Relaxed structures: Zr2Ge

Films of Zr2Ge were cut with (001) or (100) faces. Each has the bulk's composition, and bare surfaces. The in-plane lattice was held at the bulk's, and all atoms relaxed.

Zr2Ge (P4/nmm), relaxed in BEEF-vdW (VASP):
{"group": "P4/nmm", "origin": 2, "cell": {"a": 3.967, "c": 7.757}, "sites": [["Ge", "2c", 0.25, 0.25, 0.2751], ["Zr", "2a", 0.25, 0.75, 0], ["Zr", "2c", 0.25, 0.25, 0.6379]]}

The (001) surface of Zr2Ge (P4/nmm), 7.7 Å film, relaxed in r2SCAN (our DFT code):
6
Lattice="3.9536 0 0 0 3.9536 0 0 0 18.5847" pbc="T T F"
Zr 0 1.977 6.771
Ge 1.977 0 7.076
Zr 0 0 9.292
Zr 1.977 1.977 9.292
Ge 0 1.977 11.509
Zr 1.977 0 11.814

The (001) surface of Zr2Ge (P4/nmm), 7.7 Å film, relaxed in PBEsol (our DFT code):
6
Lattice="3.9043 0 0 0 3.9043 0 0 0 18.5847" pbc="T T F"
Zr 0 1.952 6.764
Ge 1.952 0 7.089
Zr 0 0 9.292
Zr 1.952 1.952 9.292
Ge 0 1.952 11.496
Zr 1.952 0 11.821

The (001) surface of Zr2Ge (P4/nmm), 7.7 Å film, relaxed in BEEF-vdW (VASP):
6
Lattice="3.9668 0 0 0 3.9668 0 0 0 18.5847" pbc="T T F"
Zr 0 1.983 6.776
Ge 1.983 0 7.046
Zr 0 0 9.292
Zr 1.983 1.983 9.292
Ge 0 1.983 11.539
Zr 1.983 0 11.809

The (100) surface of Zr2Ge (P4/nmm), 9.8 Å film, relaxed in r2SCAN (our DFT code):
15
Lattice="3.9536 0 0 0 7.7394 0 0 0 20.8086" pbc="T T F"
Zr 1.977 0.06 6.221
Ge 0 2.089 6.503
Zr 0 4.877 6.712
Ge 1.977 5.651 8.42
Zr 0 7.724 8.358
Zr 1.977 2.798 8.466
Zr 1.977 0.024 10.404
Ge 0 2.11 10.404
Zr 0 4.96 10.404
Zr 1.977 2.798 12.342
Ge 1.977 5.651 12.388
Zr 0 7.724 12.451
Zr 0 4.877 14.096
Ge 0 2.089 14.305
Zr 1.977 0.06 14.588

The (100) surface of Zr2Ge (P4/nmm), 9.8 Å film, relaxed in PBEsol (our DFT code):
15
Lattice="3.9043 0 0 0 7.6863 0 0 0 20.8086" pbc="T T F"
Zr 1.952 7.68 6.283
Ge 0 2.056 6.546
Zr 0 4.834 6.752
Zr 0 7.68 8.398
Zr 1.952 2.809 8.48
Ge 1.952 5.632 8.45
Zr 1.952 0.052 10.404
Ge 0 2.127 10.404
Zr 0 4.938 10.404
Zr 1.952 2.809 12.329
Ge 1.952 5.632 12.358
Zr 0 7.68 12.411
Zr 0 4.834 14.056
Ge 0 2.056 14.262
Zr 1.952 7.68 14.525

The (100) surface of Zr2Ge (P4/nmm), 9.8 Å film, relaxed in BEEF-vdW (VASP):
15
Lattice="3.9668 0 0 0 7.7569 0 0 0 20.8086" pbc="T T F"
Zr 1.983 7.743 6.201
Ge 0 2.089 6.451
Zr 0 4.889 6.707
Zr 0 0.002 8.345
Ge 1.983 5.678 8.427
Zr 1.983 2.815 8.452
Zr 1.983 0.046 10.404
Ge 0 2.143 10.404
Zr 0 4.99 10.404
Zr 1.983 2.815 12.357
Ge 1.983 5.678 12.381
Zr 0 0.002 12.463
Zr 0 4.889 14.102
Ge 0 2.089 14.357
Zr 1.983 7.743 14.607
